Relaxed structures: LuYAl2O6

Hydrostatic pressure was applied to LuYAl2O6. The atoms and the lattice relaxed at each pressure.

LuYAl2O6 (P4/mmm), at 4 GPa, relaxed in PBEsol (VASP):
{"group": "P4/mmm", "cell": {"a": 3.636, "c": 7.272}, "sites": [["Al", "2g", 0, 0, 0.2517], ["Lu", "1d", 0.5, 0.5, 0.5], ["O", "1a", 0, 0, 0], ["O", "1b", 0, 0, 0.5], ["O", "4i", 0, 0.5, 0.2529], ["Y", "1c", 0.5, 0.5, 0]]}

LuYAl2O6 (P4/mmm), at 8 GPa, relaxed in PBEsol (VASP):
{"group": "P4/mmm", "cell": {"a": 3.616, "c": 7.232}, "sites": [["Al", "2g", 0, 0, 0.2516], ["Lu", "1d", 0.5, 0.5, 0.5], ["O", "1a", 0, 0, 0], ["O", "1b", 0, 0, 0.5], ["O", "4i", 0, 0.5, 0.2529], ["Y", "1c", 0.5, 0.5, 0]]}

LuYAl2O6 (P4/mmm), at 16 GPa, relaxed in PBEsol (VASP):
{"group": "P4/mmm", "cell": {"a": 3.58, "c": 7.16}, "sites": [["Al", "2g", 0, 0, 0.2515], ["Lu", "1d", 0.5, 0.5, 0.5], ["O", "1a", 0, 0, 0], ["O", "1b", 0, 0, 0.5], ["O", "4i", 0, 0.5, 0.2529], ["Y", "1c", 0.5, 0.5, 0]]}
